Relaxed structures from a DFT study of B on Mg's site in MgF2 (P42/mnm)

They can include metastable forms and reference structures, such as a clean host or a free molecule. Learned potentials proposed many of the starting structures, and made any amorphous part.

A periodic cell (BF128Mg63, atomic moments summing to 0.6 μB), relaxed in r2SCAN:
192
Lattice="-9.2388 -9.2388 0 9.2388 -9.2388 0 0 -9.2388 12.1788" pbc="T T T"
F -1.423 -15.221 0
Mg -0.002 -13.874 0
F -3.204 -12.468 0
F 1.409 -12.485 -0.001
F -5.936 -10.689 -0.001
F 3.227 -10.657 0
F -1.396 -10.645 -0.001
B -8.624 -9.259 0
Mg -4.568 -9.253 0
Mg 4.646 -9.251 0
Mg 0.008 -9.249 0
F -7.751 -8.056 0.002
F -3.204 -7.849 -0.001
F 1.396 -7.842 -0.001
F 5.997 -7.821 0
F -6.065 -6.081 0.001
F -1.392 -6.036 0
F 3.231 -6.026 -0.001
Mg -4.642 -4.655 0
Mg 4.661 -4.66 -0.001
Mg -0.011 -4.616 0
F -3.271 -3.271 0
F -1.414 -1.562 0
F -8.201 -9.997 1.195
Mg -2.304 -16.172 1.525
F -3.7 -14.775 1.533
F 0.912 -14.819 1.52
F -5.499 -12.978 1.52
F 3.688 -12.991 1.527
F -0.882 -12.943 1.521
Mg -6.856 -11.606 1.502
Mg -2.292 -11.561 1.526
Mg 2.318 -11.563 1.521
Mg 6.937 -11.553 1.496
F -3.695 -10.159 1.534
F 0.915 -10.164 1.521
F 5.523 -10.159 1.54
F -5.514 -8.342 1.513
F -0.906 -8.341 1.52
F 3.698 -8.344 1.518
Mg -2.299 -6.937 1.526
Mg 2.316 -6.935 1.517
F -3.731 -5.568 1.524
F 0.927 -5.523 1.519
F -0.923 -3.757 1.536
Mg 2.346 -16.164 1.584
F -0.931 -17.427 1.767
Mg 0 -13.865 3.048
Mg 4.635 -13.856 3.047
F -3.211 -12.464 3.048
F 1.409 -12.477 3.046
F 6.026 -12.46 3.04
F -7.864 -12.406 2.997
F 7.893 -10.67 3.035
F -6.043 -10.625 3.013
F -1.392 -10.647 3.049
F 3.221 -10.649 3.046
Mg 0.006 -9.248 3.041
Mg 4.619 -9.238 3.041
F -3.215 -7.849 3.045
F 1.399 -7.842 3.039
F -1.392 -6.035 3.049
F 3.224 -6.021 3.041
Mg 0 -4.626 3.041
Mg -0.062 -18.421 3.069
F 1.454 -17.128 3.057
F -3.272 -17.043 3.074
F 3.234 -15.264 3.076
F -1.451 -15.179 3.084
Mg -4.597 -13.879 3.054
Mg -4.604 -9.249 3.051
F 0.904 -19.374 4.541
F -5.54 -12.938 4.548
F -0.918 -17.551 4.622
F 3.722 -17.582 4.572
Mg -2.319 -16.156 4.569
Mg 2.322 -16.184 4.591
F -3.72 -14.759 4.593
F 0.916 -14.787 4.565
F 5.535 -14.768 4.569
F 8.339 -12.953 4.565
F -0.884 -12.935 4.581
F 3.715 -12.948 4.568
Mg -2.299 -11.557 4.574
Mg 2.315 -11.557 4.567
Mg 6.943 -11.552 4.554
Mg -6.941 -11.54 4.559
F -3.71 -10.167 4.569
F 0.917 -10.158 4.564
F 5.542 -10.151 4.561
F -0.908 -8.338 4.558
F 3.697 -8.344 4.572
Mg -2.308 -6.937 4.569
Mg 2.314 -6.932 4.555
F 0.925 -5.519 4.557
F -1.393 -19.881 6.084
Mg 0.003 -18.482 6.099
F -3.225 -17.076 6.096
F 1.409 -17.087 6.103
F -6.021 -15.256 6.079
F -1.397 -15.251 6.099
F 3.223 -15.26 6.099
Mg 0.011 -13.865 6.092
Mg -4.627 -13.848 6.092
Mg 4.615 -13.85 6.087
F -7.838 -12.456 6.079
F -3.215 -12.459 6.096
F 1.406 -12.456 6.101
F 6.022 -12.457 6.081
F -6.024 -10.642 6.081
F -1.387 -10.647 6.095
F 3.218 -10.64 6.097
Mg -4.61 -9.253 6.098
Mg 0.005 -9.246 6.077
Mg 4.629 -9.246 6.08
F -3.225 -7.843 6.082
F 1.404 -7.845 6.075
F -1.398 -6.016 6.079
Mg 0.005 -4.624 6.086
F -0.892 -22.176 7.6
Mg -2.302 -20.793 7.605
Mg 2.309 -20.794 7.612
F -3.712 -19.401 7.61
F 0.913 -19.396 7.612
F -5.521 -17.58 7.608
F -0.907 -17.574 7.62
F 3.7 -17.587 7.607
Mg -6.921 -16.181 7.587
Mg -2.306 -16.171 7.609
Mg 2.32 -16.174 7.623
Mg 6.918 -16.159 7.606
F -8.326 -14.785 7.611
F -3.705 -14.767 7.608
F 0.93 -14.76 7.62
F 5.521 -14.76 7.587
F -0.896 -12.956 7.613
F -5.527 -12.947 7.612
F 3.702 -12.939 7.63
Mg -2.293 -11.556 7.623
Mg 2.303 -11.539 7.62
F -3.695 -10.157 7.619
F 0.907 -10.136 7.637
F -0.92 -8.315 7.554
Mg -0.002 -23.105 9.13
F -3.213 -21.7 9.129
F 1.405 -21.715 9.133
F -1.393 -19.884 9.129
F 3.22 -19.889 9.132
Mg -4.604 -18.483 9.128
Mg 0.006 -18.486 9.137
Mg 4.62 -18.481 9.138
F -7.789 -17.122 9.124
F -3.217 -17.084 9.132
F 1.401 -17.081 9.139
F 5.965 -17.044 9.102
F -6.007 -15.263 9.104
F -1.391 -15.271 9.13
F 3.227 -15.262 9.137
F 7.787 -15.182 9.092
Mg -4.604 -13.856 9.13
Mg 0.004 -13.865 9.137
Mg 4.643 -13.879 9.124
F -3.211 -12.462 9.137
F -1.344 -10.672 9.142
Mg -0.063 -9.182 9.109
F 1.378 -12.405 9.181
F 3.197 -10.624 9.168
F 8.307 -17.438 10.42
F -3.694 -19.396 10.645
F 5.524 -19.401 10.641
Mg -6.894 -16.162 10.598
F 5.54 -14.774 10.644
F -0.92 -12.997 10.643
F 0.913 -24.055 10.662
F -0.885 -22.184 10.655
F 3.688 -22.23 10.652
Mg -2.294 -20.8 10.652
Mg 2.317 -20.802 10.657
F 0.915 -19.401 10.657
F -5.516 -17.58 10.666
F -0.905 -17.578 10.658
F 3.699 -17.585 10.662
Mg -2.299 -16.174 10.652
Mg 2.318 -16.175 10.661
Mg 6.936 -16.175 10.651
F -3.732 -14.806 10.655
F 0.929 -14.763 10.659
F 3.742 -12.979 10.658
Mg -2.301 -11.556 10.682
Mg 2.386 -11.608 10.676
F 1.034 -9.994 10.988
F 1.424 -12.459 12.178

A periodic cell (BF128Mg63, charge +1), relaxed in r2SCAN:
192
Lattice="-9.2388 -9.2388 0 9.2388 -9.2388 0 0 -9.2388 12.1788" pbc="T T T"
F -1.454 -15.199 0.003
Mg 4.625 -13.851 0.001
Mg -4.684 -13.786 0.002
Mg -0.01 -13.833 0.003
F 1.416 -12.474 0.001
F -3.23 -12.438 0.001
F -6.023 -10.635 0.001
F -1.392 -10.64 0
F 3.242 -10.647 0.001
Mg -4.631 -9.25 0.001
Mg -0.001 -9.231 0
Mg 4.598 -9.218 0.002
B 8.824 -8.845 0.01
F -8.322 -8.402 0.013
F -3.253 -7.815 0
F 1.406 -7.839 0.001
F 5.955 -7.768 0.003
F -6.119 -6.123 0.001
F -1.422 -5.982 0.001
F 3.204 -5.999 0.002
Mg 0.011 -4.604 0.001
F 1.402 -3.218 0.002
F -3.108 -3.111 0.001
F -0.875 -0.941 0.011
F -0.975 -17.525 1.229
Mg -2.422 -16.051 1.516
F 0.884 -14.837 1.488
F -3.768 -14.699 1.522
F 3.72 -12.956 1.506
F -5.553 -12.918 1.536
F -0.906 -12.947 1.529
Mg -6.948 -11.529 1.54
Mg -2.316 -11.534 1.52
Mg 2.312 -11.543 1.52
F -3.708 -10.124 1.521
F 0.917 -10.148 1.511
F 5.606 -10.112 1.487
F -5.593 -8.342 1.517
F -0.915 -8.319 1.512
F 3.712 -8.327 1.53
Mg -2.312 -6.924 1.518
Mg 2.302 -6.915 1.52
F -3.722 -5.511 1.511
F 0.889 -5.528 1.521
F -0.891 -3.643 1.517
Mg 2.331 -16.153 1.621
Mg 6.928 -11.556 1.618
F -8.285 -10.21 1.788
F -3.187 -17.081 3.013
F -1.388 -15.286 3.011
Mg 0 -13.86 3.043
F 1.418 -12.481 3.026
F -3.228 -12.442 3.038
F 3.25 -10.651 3.027
F -1.397 -10.631 3.032
Mg 0.001 -9.231 3.024
Mg 4.631 -9.235 3.042
F -3.243 -7.818 3.035
F 1.401 -7.835 3.033
F -1.416 -5.993 3.035
F 3.213 -6.005 3.038
Mg 0.066 -18.54 3.148
F 1.349 -17.043 3.065
F 3.219 -15.245 3.084
Mg 4.622 -13.853 3.062
Mg -4.655 -13.815 3.059
F -7.804 -12.508 3.089
F 6.014 -12.453 3.078
F -5.972 -10.666 3.087
F 7.808 -10.584 3.073
Mg -4.623 -9.244 3.051
Mg 0.012 -4.616 3.052
F -3.701 -14.767 4.544
Mg -2.312 -11.538 4.549
F 0.918 -10.151 4.53
F -0.913 -8.319 4.54
Mg 2.312 -6.922 4.549
F -0.901 -17.573 4.576
F 3.692 -17.561 4.566
Mg -2.304 -16.167 4.571
Mg 2.298 -16.162 4.612
F 0.901 -14.768 4.564
F 5.535 -14.767 4.569
F -5.52 -12.948 4.599
F -0.915 -12.95 4.553
F 3.718 -12.949 4.57
F 8.331 -12.931 4.567
Mg -6.914 -11.56 4.587
Mg 2.318 -11.55 4.558
Mg 6.929 -11.538 4.611
F -3.697 -10.125 4.575
F 5.538 -10.138 4.565
F 3.722 -8.32 4.553
Mg -2.309 -6.925 4.562
F 0.894 -5.542 4.577
F 0.928 -19.402 4.667
Mg 0.001 -9.232 6.038
Mg -0.001 -23.091 6.093
F 1.407 -21.706 6.113
F -1.396 -19.871 6.117
F 3.231 -19.876 6.112
Mg -4.62 -18.471 6.089
Mg -0.002 -18.471 6.142
Mg 4.615 -18.467 6.092
F -3.219 -17.069 6.089
F 1.394 -17.073 6.116
F 6.021 -17.07 6.095
F -6.011 -15.258 6.074
F -1.403 -15.251 6.088
F 3.223 -15.258 6.107
F 7.838 -15.255 6.094
Mg -4.605 -13.863 6.087
Mg 4.634 -13.867 6.094
Mg -0.005 -13.847 6.088
F -3.213 -12.455 6.074
F 1.407 -12.467 6.068
F 6.028 -12.462 6.107
F -1.397 -10.625 6.066
F 3.236 -10.64 6.069
F 1.4 -7.838 6.064
F 0.933 -10.165 7.513
F -0.912 -22.197 7.63
Mg -2.308 -20.784 7.632
Mg 2.316 -20.787 7.622
F -3.694 -19.37 7.606
F -5.542 -17.565 7.615
F -0.915 -17.557 7.642
F 3.718 -17.554 7.628
Mg -6.934 -16.164 7.567
Mg -2.31 -16.161 7.619
Mg 2.306 -16.158 7.632
Mg 6.937 -16.168 7.613
F -8.335 -14.774 7.619
F -3.703 -14.763 7.611
F 0.89 -14.775 7.606
F 5.537 -14.771 7.639
F 3.721 -12.951 7.583
F -5.522 -12.945 7.61
F -0.911 -12.924 7.614
Mg 2.329 -11.562 7.593
Mg -2.312 -11.53 7.57
F -3.705 -10.133 7.618
F -0.895 -8.332 7.607
F 0.916 -19.388 7.651
Mg 0.074 -9.304 9.032
Mg 0.003 -23.105 9.14
F -3.226 -21.686 9.144
F -1.395 -19.873 9.149
Mg -4.619 -18.487 9.13
Mg 4.627 -18.469 9.139
F -3.243 -17.057 9.146
F 1.397 -17.072 9.149
F -7.881 -17.046 9.116
F -6.014 -15.243 9.092
F -1.417 -15.228 9.146
F 3.208 -15.241 9.144
Mg -4.615 -13.848 9.117
Mg 0.008 -13.848 9.13
Mg 4.585 -13.817 9.125
F 1.435 -12.503 9.093
F -3.226 -12.447 9.101
F 3.265 -10.665 9.096
F -1.43 -10.578 9.111
F 1.419 -21.721 9.155
F 3.247 -19.887 9.155
Mg -0.001 -18.47 9.157
F 6.055 -17.083 9.172
F 7.855 -15.293 9.176
F 0.954 -10.205 10.402
Mg -6.898 -16.148 10.556
F 3.687 -12.916 10.646
Mg -2.314 -11.555 10.563
Mg 2.29 -11.528 10.643
F 0.888 -24.077 10.696
F -0.904 -22.19 10.654
F 3.721 -22.194 10.674
Mg -2.314 -20.776 10.66
Mg 2.311 -20.782 10.661
F -3.708 -19.366 10.659
F 0.917 -19.387 10.668
F 5.605 -19.349 10.694
F -5.589 -17.581 10.663
F -0.915 -17.556 10.669
F 3.711 -17.563 10.652
Mg -2.312 -16.161 10.662
Mg 2.299 -16.151 10.662
Mg 6.818 -16.052 10.669
F 0.886 -14.764 10.658
F -3.723 -14.749 10.669
F 5.471 -14.7 10.661
F -0.893 -12.879 10.664
F 8.266 -17.524 10.974

A periodic cell (BF52Mg25, charge +1), relaxed in r2SCAN:
78
Lattice="9.2388 0 -3.0447 0 4.6194 -9.1341 4.6194 9.2388 0" pbc="T T T"
F 10.158 8.282 -10.661
F 8.401 10.137 -10.659
F 10.18 12.957 -10.657
Mg 6.907 6.936 -10.61
Mg 11.535 11.539 -10.531
F 8.212 5.602 -10.419
Mg 9.226 4.603 -9.165
F 6.023 10.622 -9.158
F 7.837 12.451 -9.151
Mg 4.62 4.611 -9.115
F 0.843 5.49 -9.106
F 10.638 6.026 -9.094
F 5.912 6.074 -9.095
F 3.108 7.738 -9.123
F 7.769 7.913 -9.092
Mg 4.614 9.209 -9.137
Mg 9.236 9.2 -9.099
F 10.625 10.604 -9.085
F 12.425 12.437 -9.07
F 3.704 10.179 -7.657
F 12.939 10.158 -7.669
F 5.52 3.712 -7.589
F 3.63 5.497 -7.619
F 8.311 5.502 -7.572
Mg 6.93 6.909 -7.605
Mg 11.531 6.925 -7.603
F 5.479 8.296 -7.627
F 10.154 8.321 -7.567
F 8.361 10.16 -7.596
Mg 6.941 11.536 -7.592
Mg 11.522 11.55 -7.56
Mg 2.319 6.923 -7.504
F 0.966 3.583 -7.397
F 3.293 3.176 -6.064
Mg 4.599 4.634 -6.085
Mg 9.221 4.587 -6.095
F 6.016 6.011 -6.077
F 10.636 5.981 -6.098
F 7.856 7.826 -6.073
F 3.217 7.869 -6.057
Mg 4.631 9.247 -6.143
Mg 9.226 9.247 -6.063
F 6.082 10.541 -6.07
F 7.862 3.153 -6.017
F 10.681 10.606 -6.018
Mg 2.307 2.313 -4.609
F 5.539 3.772 -4.55
F 3.713 5.568 -4.559
Mg 6.951 6.907 -4.57
Mg 11.493 6.888 -4.635
F 5.538 8.293 -4.622
F 13.031 10.044 -4.565
Mg 6.867 2.364 -4.508
F 0.895 3.674 -4.534
F 10.168 3.666 -4.537
F 8.377 5.528 -4.531
F 10.194 8.33 -4.522
F 8.33 10.136 -4.528
Mg 4.626 9.231 -3.236
F 3.233 3.251 -3.098
F 1.395 1.375 -3.036
F 6.006 1.406 -3.03
F 7.848 3.215 -3.034
Mg 9.277 4.606 -3.03
Mg 4.617 4.667 -3.049
F 6.005 6.074 -3.002
F 10.743 6.107 -3.012
F 3.236 7.846 -3.022
F 7.808 7.85 -3.01
F 12.93 8.344 -3.046
Mg 9.232 9.241 -3.02
Mg 2.378 2.359 -1.63
F 3.64 0.883 -1.494
F 5.471 3.705 -1.539
F 3.692 5.562 -1.489
Mg 7.002 6.86 -1.492
F 5.414 8.42 -1.498
B 4.595 9.226 -0.581

A periodic cell (BF52Mg25, charge -1), relaxed in r2SCAN:
78
Lattice="9.2388 0 -3.0447 0 4.6194 -9.1341 4.6194 9.2388 0" pbc="T T T"
Mg 6.901 6.977 -10.658
F 10.181 8.399 -10.662
F 8.382 10.186 -10.689
F 10.183 12.98 -10.671
Mg 11.529 11.55 -10.596
F 8.089 5.566 -10.335
Mg 9.244 4.641 -9.159
F 10.64 6.065 -9.157
F 1.589 6.185 -9.173
F 3.285 7.949 -9.158
F 6.077 10.642 -9.159
F 7.87 12.472 -9.158
Mg 4.589 4.679 -9.148
F 5.896 6.144 -9.108
F 7.799 7.929 -9.133
Mg 4.667 9.292 -9.149
Mg 9.235 9.254 -9.149
F 10.627 10.647 -9.12
F 12.44 12.445 -9.105
F 5.543 3.757 -7.656
Mg 2.326 6.962 -7.651
F 12.954 10.174 -7.661
F 3.726 5.556 -7.584
F 8.329 5.568 -7.597
Mg 6.929 6.955 -7.634
F 5.548 8.38 -7.612
F 10.15 8.354 -7.626
F 3.74 10.224 -7.635
F 8.338 10.163 -7.637
Mg 6.96 11.563 -7.616
Mg 11.549 11.571 -7.598
F 5.554 12.775 -7.342
F 10.637 6.033 -6.154
F 3.296 3.205 -6.083
F 7.808 3.294 -6.105
Mg 4.646 4.635 -6.111
Mg 9.237 4.639 -6.12
F 6.043 6.039 -6.1
F 3.231 7.89 -6.127
F 7.861 7.862 -6.106
Mg 4.643 9.274 -6.105
Mg 9.236 9.277 -6.11
F 6.109 10.574 -6.067
F 10.535 10.74 -6.136
F 12.724 10.151 -4.898
Mg 11.532 6.925 -4.673
Mg 2.325 2.336 -4.586
Mg 6.92 2.344 -4.585
F 0.921 3.729 -4.558
F 5.539 3.746 -4.582
F 10.192 3.788 -4.607
F 3.727 5.56 -4.599
F 8.382 5.574 -4.585
Mg 2.316 6.953 -4.635
Mg 6.952 6.955 -4.585
F 5.538 8.328 -4.611
F 10.189 8.358 -4.596
F 8.348 10.159 -4.568
F 1.421 1.437 -3.081
F 6.008 1.448 -3.063
F 3.246 3.268 -3.075
F 7.845 3.253 -3.06
Mg 9.271 4.628 -3.07
Mg 4.638 4.666 -3.074
F 6.109 5.961 -3.105
F 10.697 6.09 -3.067
F 3.203 7.825 -3.125
F 7.915 7.834 -3.084
F 12.524 7.921 -3.091
B 13.525 8.987 -3.075
Mg 4.64 9.258 -3.064
Mg 9.266 9.265 -3.066
F 5.534 8.151 -1.805
F 3.752 0.941 -1.579
Mg 2.341 2.351 -1.551
F 5.535 3.768 -1.557
Mg 6.962 6.944 -1.555
F 3.737 5.599 -1.548

A periodic cell (BF52Mg25, charge -1), relaxed in r2SCAN:
78
Lattice="9.2388 0 -3.0447 0 4.6194 -9.1341 4.6194 9.2388 0" pbc="T T T"
B 13.807 13.764 -12.17
Mg 6.923 6.911 -10.651
F 8.357 10.108 -10.66
F 10.171 8.314 -10.64
Mg 11.55 11.511 -10.639
F 10.152 12.917 -10.636
F 8.239 5.55 -10.448
Mg 4.606 4.607 -9.136
Mg 9.249 4.592 -9.13
F 5.969 6.035 -9.112
F 10.659 6.008 -9.118
F 1.535 6.118 -9.138
F 3.279 7.859 -9.137
F 7.819 7.852 -9.117
Mg 4.648 9.241 -9.133
Mg 9.249 9.203 -9.135
F 6.062 10.6 -9.139
F 10.641 10.602 -9.123
F 7.867 12.417 -9.135
F 12.451 12.419 -9.108
F 5.539 3.693 -7.629
F 3.732 5.505 -7.587
F 8.341 5.517 -7.594
Mg 2.335 6.913 -7.612
Mg 6.936 6.903 -7.615
F 5.549 8.312 -7.607
F 10.158 8.302 -7.611
F 3.73 10.125 -7.599
F 8.346 10.11 -7.618
F 12.961 10.123 -7.639
Mg 6.96 11.509 -7.604
Mg 11.558 11.521 -7.607
F 0.985 3.577 -7.374
F 3.295 3.153 -6.069
F 7.812 3.243 -6.108
Mg 4.644 4.586 -6.093
Mg 9.249 4.591 -6.096
F 6.039 5.988 -6.09
F 10.65 5.986 -6.101
F 3.242 7.819 -6.089
F 7.856 7.811 -6.095
Mg 4.644 9.213 -6.089
Mg 9.246 9.216 -6.09
F 6.088 10.55 -6.066
F 10.588 10.653 -6.117
F 12.859 10.176 -4.798
Mg 2.332 2.281 -4.57
Mg 6.93 2.29 -4.577
F 5.542 3.685 -4.57
F 10.172 3.695 -4.591
F 3.73 5.5 -4.574
F 8.352 5.496 -4.577
Mg 2.324 6.901 -4.575
Mg 6.954 6.898 -4.568
Mg 11.56 6.895 -4.586
F 5.547 8.281 -4.595
F 10.164 8.3 -4.592
F 8.351 10.109 -4.555
F 0.931 3.68 -4.544
F 1.43 1.385 -3.068
F 3.25 3.201 -3.054
Mg 4.644 4.596 -3.051
Mg 9.257 4.564 -3.053
F 6.092 5.922 -3.079
F 3.219 7.796 -3.078
F 7.926 7.766 -3.074
F 6.017 1.388 -3.049
F 7.839 3.199 -3.047
F 10.637 5.963 -3.048
F 12.372 7.737 -3.04
Mg 4.64 9.21 -3.05
Mg 9.279 9.199 -3.048
F 5.618 8.185 -1.778
F 3.741 0.885 -1.55
Mg 2.337 2.29 -1.532
F 5.543 3.697 -1.526
F 3.734 5.509 -1.541
Mg 6.97 6.885 -1.54

A periodic cell (BF52Mg25, charge +1), relaxed in HSE06:
78
Lattice="9.2388 0 -3.0447 0 4.6194 -9.1341 4.6194 9.2388 0" pbc="T T T"
F 8.672 5.265 -11.288
Mg 6.83 7.014 -10.713
F 10.184 8.256 -10.677
Mg 11.517 11.511 -10.676
F 10.113 12.924 -10.664
F 8.346 10.059 -10.63
Mg 4.649 4.62 -9.154
F 6.105 5.977 -9.206
F 10.63 6.003 -9.16
F 7.905 7.723 -9.214
F 7.847 12.444 -9.153
F 12.485 12.513 -9.195
F 3.194 7.801 -9.142
Mg 9.304 9.158 -9.141
Mg 4.57 9.281 -9.128
F 10.633 10.628 -9.136
F 6.009 10.676 -9.13
Mg 9.277 4.586 -9.046
F 1.473 5.848 -9
B 0.58 4.736 -8.826
F 1.075 3.895 -7.745
F 8.339 10.053 -7.653
F 12.954 10.212 -7.671
F 5.518 3.721 -7.64
F 3.747 5.547 -7.624
F 8.359 5.54 -7.627
Mg 6.942 6.926 -7.628
F 5.537 8.326 -7.647
F 10.175 8.288 -7.601
F 3.673 10.081 -7.578
Mg 7.042 11.464 -7.633
Mg 11.538 11.574 -7.637
Mg 2.43 6.992 -7.526
F 3.215 3.217 -6.126
F 7.768 3.313 -6.143
Mg 4.645 4.616 -6.095
Mg 9.216 4.628 -6.053
F 6.016 6.044 -6.094
F 10.634 6.003 -6.068
F 7.827 7.837 -6.093
Mg 4.65 9.244 -6.084
Mg 9.26 9.21 -6.088
F 6.008 10.696 -6.148
F 10.581 10.674 -6.136
F 3.259 7.835 -6.011
F 8.286 1.086 -4.763
Mg 2.324 2.281 -4.579
Mg 6.897 2.332 -4.603
F 10.123 3.638 -4.564
F 3.698 5.519 -4.591
Mg 6.909 6.958 -4.555
F 10.119 8.31 -4.561
F 8.321 10.129 -4.586
F 0.92 3.683 -4.538
F 5.527 3.748 -4.549
F 8.296 5.53 -4.53
Mg 2.327 6.91 -4.511
Mg 11.537 6.93 -4.522
F 5.526 8.383 -4.521
F 3.234 3.217 -3.086
Mg 9.234 4.567 -3.05
Mg 4.593 4.658 -3.053
Mg 4.51 9.348 -3.059
F 1.448 1.345 -3.022
F 5.993 1.416 -3.04
F 7.811 3.218 -3.034
F 10.58 5.952 -3.041
F 5.964 6.107 -2.98
F 12.398 7.672 -3.007
F 3.266 7.825 -3.005
F 7.767 7.87 -2.974
Mg 9.235 9.231 -3.048
Mg 2.356 2.347 -1.585
F 3.706 0.923 -1.504
F 5.495 3.767 -1.509
F 3.659 5.487 -1.532
Mg 7.025 6.821 -1.498
F 5.286 8.637 -0.867

A periodic cell (BF52Mg25, net moment 1 μB), relaxed in HSE06:
78
Lattice="9.2388 0 -3.0447 0 4.6194 -9.1341 4.6194 9.2388 0" pbc="T T T"
Mg 6.93 6.935 -10.653
F 10.149 8.248 -10.661
F 8.364 10.104 -10.65
Mg 11.556 11.543 -10.681
F 10.146 12.949 -10.66
F 8.296 5.672 -10.414
F 12.5 12.438 -9.152
B 0.612 4.597 -9.137
Mg 4.654 4.629 -9.146
Mg 9.171 4.683 -9.116
F 1.468 5.795 -9.136
F 5.97 6.069 -9.105
F 3.172 7.777 -9.135
F 7.792 7.916 -9.096
Mg 4.594 9.229 -9.132
Mg 9.277 9.196 -9.131
F 6.034 10.633 -9.14
F 10.642 10.628 -9.144
F 7.915 12.408 -9.14
F 1.025 3.863 -7.95
F 12.94 10.161 -7.654
F 5.537 3.726 -7.628
F 3.707 5.513 -7.617
F 8.332 5.572 -7.564
Mg 6.923 6.952 -7.607
F 5.509 8.336 -7.6
F 10.174 8.295 -7.601
F 3.677 10.082 -7.603
F 8.363 10.117 -7.614
Mg 7.008 11.487 -7.645
Mg 11.548 11.558 -7.624
Mg 2.351 6.926 -7.548
F 5.992 10.694 -6.153
F 3.193 3.233 -6.135
F 7.785 3.295 -6.13
Mg 4.637 4.616 -6.095
Mg 9.226 4.621 -6.078
F 1.456 5.965 -6.071
F 6.003 6.047 -6.075
F 10.649 5.997 -6.066
F 7.824 7.86 -6.074
Mg 4.619 9.242 -6.087
Mg 9.261 9.224 -6.086
F 10.588 10.673 -6.123
F 3.237 7.82 -6.048
F 12.908 10.284 -4.806
Mg 2.3 2.313 -4.601
Mg 6.925 2.313 -4.577
F 10.132 3.646 -4.573
F 0.89 3.713 -4.593
F 5.528 3.726 -4.57
F 3.728 5.515 -4.566
Mg 6.926 6.945 -4.558
F 10.136 8.312 -4.572
F 8.316 10.145 -4.586
F 8.319 5.533 -4.547
Mg 2.331 6.897 -4.526
Mg 11.557 6.915 -4.529
F 5.533 8.364 -4.534
F 1.438 1.369 -3.066
F 3.22 3.218 -3.089
Mg 9.235 4.571 -3.051
Mg 9.263 9.243 -3.055
Mg 4.554 9.298 -3.053
F 5.987 1.43 -3.048
F 7.8 3.251 -3.047
Mg 4.632 4.616 -3.045
F 10.596 5.957 -3.04
F 5.993 6.083 -2.994
F 12.44 7.67 -3.042
F 3.279 7.796 -3.019
F 7.812 7.858 -3.009
Mg 2.343 2.321 -1.586
F 3.703 0.9 -1.526
F 5.511 3.712 -1.515
F 3.683 5.461 -1.533
Mg 7.017 6.862 -1.502
F 5.641 8.485 -1.186

A periodic cell (BF52Mg25, charge -1), relaxed in HSE06:
78
Lattice="9.2388 0 -3.0447 0 4.6194 -9.1341 4.6194 9.2388 0" pbc="T T T"
F 10.097 8.325 -10.65
Mg 11.528 11.569 -10.684
F 10.15 12.994 -10.655
Mg 6.889 6.937 -10.644
F 8.273 10.178 -10.647
F 8.226 5.637 -10.464
Mg 4.631 4.601 -9.121
Mg 9.123 4.712 -9.125
F 10.633 6.017 -9.11
F 5.94 6.064 -9.076
F 3.119 7.789 -9.122
F 7.745 7.92 -9.106
Mg 4.567 9.258 -9.133
Mg 9.179 9.284 -9.143
F 6.007 10.635 -9.07
F 10.628 10.648 -9.126
F 12.476 12.445 -9.138
B 1.422 4.451 -9.04
F 8.193 12.18 -9.019
F 1.269 5.867 -8.946
F 1.045 3.977 -7.732
F 10.067 8.282 -7.662
F 5.579 3.781 -7.574
F 3.634 5.513 -7.61
F 8.304 5.575 -7.559
Mg 11.49 6.909 -7.581
Mg 6.895 6.966 -7.589
F 5.467 8.343 -7.601
F 3.64 10.095 -7.599
F 12.949 10.194 -7.636
Mg 7.025 11.47 -7.624
Mg 11.54 11.561 -7.605
Mg 2.302 7.009 -7.516
F 8.306 10.054 -7.532
F 12.209 7.965 -6.162
F 3.188 3.235 -6.109
F 7.797 3.278 -6.105
Mg 4.614 4.632 -6.073
Mg 9.228 4.622 -6.071
F 10.64 5.99 -6.051
F 5.974 6.053 -6.074
F 7.812 7.835 -6.052
Mg 9.266 9.184 -6.068
Mg 4.593 9.269 -6.081
F 10.598 10.643 -6.118
F 5.964 10.723 -6.143
F 3.198 7.853 -6.037
F 8.323 1.022 -4.705
Mg 2.276 2.312 -4.584
Mg 6.94 2.287 -4.564
F 0.875 3.736 -4.6
F 5.474 3.658 -4.594
F 3.7 5.543 -4.553
F 8.338 5.563 -4.593
F 5.515 8.373 -4.625
F 8.304 10.154 -4.584
F 10.097 3.651 -4.533
Mg 6.887 6.944 -4.514
Mg 11.62 6.992 -4.529
F 10.111 8.316 -4.53
F 1.412 1.379 -3.058
F 3.186 3.232 -3.074
F 6.161 5.813 -3.109
F 5.961 1.438 -3.047
F 7.772 3.261 -3.033
Mg 4.644 4.615 -3.047
Mg 9.154 4.661 -3.033
F 10.589 5.992 -3.047
F 12.436 7.748 -2.997
F 7.81 7.882 -3.01
Mg 4.523 9.235 -3.015
Mg 9.227 9.256 -3.037
F 5.184 7.794 -2.05
Mg 2.292 2.319 -1.577
F 3.703 0.946 -1.497
F 5.448 3.676 -1.486
F 3.665 5.47 -1.543
Mg 6.828 7.108 -1.44
